Trigonal GeW4Se10 from first principles

GeW4Se10 was built from HfSn4Se10 (P-3m1; itself made from SnSe2 by substitution) by replacing Sn by W, then replacing Hf by Ge.

VASP relaxed the cell in r2SCAN+rVV10, with PBE PAW potentials (Ge_d, Se, W_sv), a 500 eV cutoff, Gaussian smearing of 0.1 eV. That geometry also served for the hybrid HSE06 (VASP). A copy was also relaxed with rev-vdW-DF2 (VASP).

Computing times, on virtual CPUs of a shared Intel Xeon server
Method | k-points | One run
r2SCAN+rVV10 (VASP) | 11×11×1 | 2.7 min on 8 CPUs
rev-vdW-DF2 (VASP) | 11×11×1 | 2 min on 6 CPUs
MGGAC (VASP) | 11×11×1 | 4.6 min on 2 CPUs
HSE06 (VASP) | 10×10×1 | 35 min on 16 CPUs
One run is the wall time to compute the 15-atom cell from scratch, at fixed geometry with those k-points, plus any analysis of its bands, orbitals and charges, which differs between methods. HSE06 (VASP) takes its exact exchange from every second k-point along each axis.

A machine-learned potential finds that this structure, once disturbed, distorts and gains at least 136 meV per atom. HSE06 tends to make a metal's bands too wide and its moments too large, so a GGA is often nearer to measurement. The density of states is a broadened average over interpolated bands, and can be 20% or more from the value at the Fermi level itself. The k-mesh alone can make changes of about 3% in the density of states, so its trend here is hardly resolved.

The crystal is trigonal (P-3m1). Its primitive cell in fractional coordinates:
a, b, c = 3.41, 3.41, 31.615 Å; α, β, γ = 90°, 90°, 120°
Se 0.6667 0.3333 0.1477
Se 0.3333 0.6667 0.0485
Se 0.6667 0.3333 0.3483
Se 0.3333 0.6667 0.2508
Se 0.6667 0.3333 0.5486
Se 0.3333 0.6667 0.4514
Se 0.6667 0.3333 0.7492
Se 0.3333 0.6667 0.6517
Se 0.6667 0.3333 0.9515
Se 0.3333 0.6667 0.8523
W 0 0 0.1993
W 0 0 0.3998
W 0 0 0.6002
W 0 0 0.8007
Ge 0 0 0

Property | Method and value
Formation energy (eV/atom) | r2SCAN+rVV10 gives −0.272, rev-vdW-DF2 gives −0.235
Volume per atom (Å³) | r2SCAN+rVV10 gives 21.22, rev-vdW-DF2 gives 21.00
Density of states within 0.4 eV of E_F (states/eV per atom) | r2SCAN+rVV10 gives 0.41, HSE06 gives 0.29, rev-vdW-DF2 gives 0.47

It has no band gap in r2SCAN+rVV10, and the states at the Fermi level are mainly W d and Se p. It has none in HSE06 either. The tight-binding model GFN1-xTB disagrees on the volume per atom, giving 18.84 Å³.